Ti2Nb3CN4 (P-6m2)

The starting structure is that of NbN (P-6m2), with 1/5 of the N replaced by C and 2/5 of the Nb replaced by Ti in one ordered arrangement.

How was it computed?
Structure relaxed by PBEsol in our DFT code. Relaxed separately: the machine-learned potential PET-OMat-S.

Computing times, on virtual CPUs of a shared AMD EPYC server
Method | k-points | One run
PBEsol (our DFT code) | 12×12×2 | 27 s on 1 CPU
r2SCAN (our DFT code) | 12×12×2 | 33 s on 1 CPU
MS-PBEl (VASP) | 12×12×2 | not given
HSE06 (our DFT code) | 11×11×2 | 41 s on 4 CPUs
PET-OMat-S | n/a | under 1 s on 1 CPU
PBEsol+DMFT (w2dynamics) | 18×18×4 | not given
One run is the wall time to compute the 10-atom cell from scratch, at fixed geometry with those k-points, plus any analysis of its bands, orbitals and charges, which differs between methods. DMFT's k-points and times are for primitive cells, which can have fewer atoms, and one run covers its bands and all the iterations of its loop.

The formation energy's elemental references include diamond-cubic C. The resistivity is only the part that phonons cause in a perfect, ordered crystal, by the Boltzmann equation with harmonic phonons and no thermal expansion. In tests, half of 74 compounds measured 1.1 to 2 times r2SCAN's value, or 1.2 to 2.1 times PBEsol's, in part from their defects. A quarter measured more, carbides often several times as much, and a few about a third less than was computed. The mean over directions is the inverse of the mean conductivity, and is near a polycrystal's value.

What does the calculation predict?
Property | Method and value
Formation energy (eV/atom) | PBEsol gives −1.164, PET-OMat-S gives −1.036
Volume per atom (Å³) | PBEsol gives 10.40, PET-OMat-S gives 10.80
Resistivity from phonons at 300 K (mean over directions), in μΩ cm | PBEsol gives 101
Bulk modulus (GPa) | PBEsol gives 298, PET-OMat-S gives 272

It has no band gap in PBEsol, and the states at the Fermi level are mainly Ti d and Nb d. It has none in HSE06 either. Dynamical mean-field theory (PBEsol+DMFT in w2dynamics; U = 3.1 eV and J = 0.48 eV on Nb d; U = 4.6 eV and J = 0.57 eV on Ti d; a static U of 6 eV on N p) describes the paramagnet at 600 K. Such results depend on U and J, and some true Mott insulators stay metals. The paramagnet is a Fermi liquid. It has a mass enhancement of 1.2 and no large unscreened d moment.

What is known of its stability?
At 0 K, PBEsol finds no imaginary vibration in a supercell of 500 atoms.

Where are the atoms?
The crystal is hexagonal (P-6m2). Its primitive cell in extended XYZ format, in Å:
10
Lattice="2.9368 0 0 -1.4684 2.5434 0 0 0 13.922" pbc="T T T"
C 0 0 6.961
N 0 0 12.504
N 0 0 1.418
N 0 0 4.219
N 0 0 9.703
Ti 0 1.696 5.636
Ti 0 1.696 8.286
Nb 0 1.696 0
Nb 0 1.696 2.858
Nb 0 1.696 11.064